Relaxed structures: SiO2

Films of SiO2 with (0001) faces were cut to different thicknesses. Each has the bulk's composition, and bare surfaces. The in-plane lattice was held at the bulk's, and all atoms relaxed.

The (0001) surface of SiO2 (P3221), 5.5 Å film, relaxed in PBE (CP2K):
9
Lattice="4.9677 0 0 -2.4839 4.3022 0 0 0 17.9411" pbc="T T F"
O 3.675 1.234 6.596
Si 2.976 0.19 7.453
O 1.016 3.012 7.814
O 1.605 0.441 8.332
Si 1.075 1.863 8.971
O -0.421 1.611 9.609
O 2.101 2.386 10.127
Si -1.324 2.673 10.488
O -0.769 3.8 11.345

The (0001) surface of SiO2 (P3221), 7.3 Å film, relaxed in PBE (CP2K):
12
Lattice="4.9677 0 0 -2.4839 4.3022 0 0 0 19.7587" pbc="T T F"
O 3.693 1.408 6.532
Si 2.981 0.416 7.437
O 1.001 3.243 7.851
O 1.635 0.685 8.335
Si 1.021 2.064 8.962
O -0.471 1.744 9.566
O 2.012 2.558 10.192
Si 3.505 2.238 10.797
O -0.849 3.617 11.424
O 3.484 1.059 11.908
Si 0.498 3.887 12.322
O 1.209 2.894 13.227

The (0001) surface of SiO2 (P3221), 9.1 Å film, relaxed in PBE (CP2K):
15
Lattice="4.9677 0 0 -2.4839 4.3022 0 0 0 21.5763" pbc="T T F"
O 3.857 1.376 6.563
Si 3.127 0.375 7.445
O 1.152 3.208 7.867
O 1.76 0.639 8.31
Si 1.176 2.019 8.966
O -0.305 1.705 9.599
O 2.169 2.472 10.196
Si -1.299 2.25 10.788
O -0.742 3.66 11.38
O 3.644 1.116 11.977
Si 0.148 4.293 12.61
O 1.05 3.098 13.267
O 1.614 0.606 13.709
Si 0.596 1.781 14.131
O -0.636 1.65 15.013

The (0001) surface of SiO2 (P3221), 10.9 Å film, relaxed in PBE (CP2K):
18
Lattice="4.9677 0 0 -2.4839 4.3022 0 0 0 23.3938" pbc="T T F"
O 3.752 1.307 6.554
Si 3.027 0.305 7.438
O 1.049 3.133 7.848
O 1.673 0.573 8.323
Si 1.089 1.96 8.965
O -0.386 1.647 9.609
O 2.091 2.438 10.176
Si 3.578 2.186 10.791
O -0.839 3.584 11.416
O 3.524 1.065 11.978
Si 0.105 4.191 12.603
O 1.066 3.03 13.218
O 1.62 0.489 13.785
Si 1.153 1.924 14.429
O -0.34 1.735 15.07
O 2.189 2.475 15.545
Si -1.25 2.774 15.955
O -0.744 3.903 16.84
